Crystal record: Zr4V4W3Re (C2/m)

The starting structure is that of ZrVW (Imma), with 1/4 of the W replaced by Re in one ordered arrangement.

Method
We optimised the atoms and lattice with plane-wave PBE in VASP, keeping the symmetry. For comparison we relaxed it with the machine-learned potential PET-OMat-S.

Computing times, on virtual CPUs of a shared server
Method | k-points | One run
PBE (VASP) | 7×7×4 | 3.7 min on 8 CPUs
MS2 (VASP) | 7×7×4 | 6.2 min on 16 CPUs
PET-OMat-S | n/a | under 1 s on 1 CPU
One run is the wall time to compute the 12-atom cell from scratch, at fixed geometry with those k-points, plus any analysis of its bands, orbitals and charges, which differs between methods.

The density of states is a broadened average over interpolated bands, and can be 20% or more from the value at the Fermi level itself. The k-mesh alone can make changes of about 3% in the density of states, so its trend here is hardly resolved.

Structure
The crystal is monoclinic (C2/m). Its primitive cell in fractional coordinates:
a, b, c = 5.303, 5.303, 9.123 Å; α, β, γ = 106.67°, 106.67°, 60.04°
V 0.2506 0.751 0.2522
V 0.751 0.2506 0.2522
V 0.7494 0.249 0.7478
V 0.249 0.7494 0.7478
Zr 0.313 0.313 0.4382
Zr 0.1876 0.1876 0.0628
Zr 0.8124 0.8124 0.9372
Zr 0.687 0.687 0.5618
W 0.5 0.5 0
W 0.7508 0.7508 0.2514
W 0.2492 0.2492 0.7486
Re 0 0 0.5

Properties
Property | PBE | PET-OMat-S
Formation energy (eV/atom) | −0.170 | −0.166
Volume per atom (Å³) | 17.48 | 17.53
Bulk modulus (GPa) | n/a | 163
Density of states within 0.4 eV of E_F (states/eV per atom) | 0.96 | n/a

It has no band gap in PBE.

Stability
At 0 K, PET-OMat-S finds no imaginary vibration in a supercell of 48 atoms.